Computed properties of VCd (P21/m)

VCd was modelled from VAu (P21/m) by replacing Au by Cd.

Structure relaxed by PBEsol in the program VASP. Also run on that structure: r2SCAN (Quantum ESPRESSO) and mBEEF (VASP).

Computing times, on virtual CPUs of a shared AMD EPYC server
Method | k-points | One run
PBEsol (VASP) | 13×13×5 | not given
r2SCAN (Quantum ESPRESSO) | 13×13×5 | 14 min on 16 CPUs
mBEEF (VASP) | 13×13×5 | not given
One run is the wall time to compute the 4-atom cell from scratch, at fixed geometry with those k-points, plus any analysis of its bands, orbitals and charges, which differs between methods.

A machine-learned potential finds that this structure, once disturbed, distorts and gains at least 66 meV per atom. In a related crystal, the density of states at E_F and mean Fermi velocity still moved on a denser k-mesh. The Fermi velocity is from interpolated bands, which at times puts it 10 to 20% too low. mBEEF is a meta-GGA that was fitted to molecules, solids and adsorption together. The density of states is a broadened average over interpolated bands, and can be 20% or more from the value at the Fermi level itself. The spins were started parallel, and another order may lie lower.

Property | PBEsol | r2SCAN | mBEEF
Formation energy (eV/atom) | 0.241 | n/a | n/a
Spin moment per atom (μB) | 0.10 | 0.25 | 0.19
Volume per atom (Å³) | 16.66 | n/a | n/a
Density of states at E_F (states/eV per atom) | 0.92 | 0.68 | 0.68
Mean Fermi velocity (10⁵ m/s) | 2.8 | 3.6 | 3.7

It has no band gap in PBEsol, and the states at the Fermi level are mainly V d. The machine-learned potential MACE-MPA-0 has no result, as it relaxes the crystal to another structure.

In PBEsol it is unstable against its elements.

The crystal is monoclinic (P21/m). Its primitive cell in extended XYZ format, in Å:
4
Lattice="2.7895 0 0.0026 0 2.7858 0 -0.4151 0 8.5771" pbc="T T T"
V 0.452 0.696 0.868
V 1.923 2.089 7.711
Cd 0.504 0.696 5.51
Cd 1.87 2.089 3.069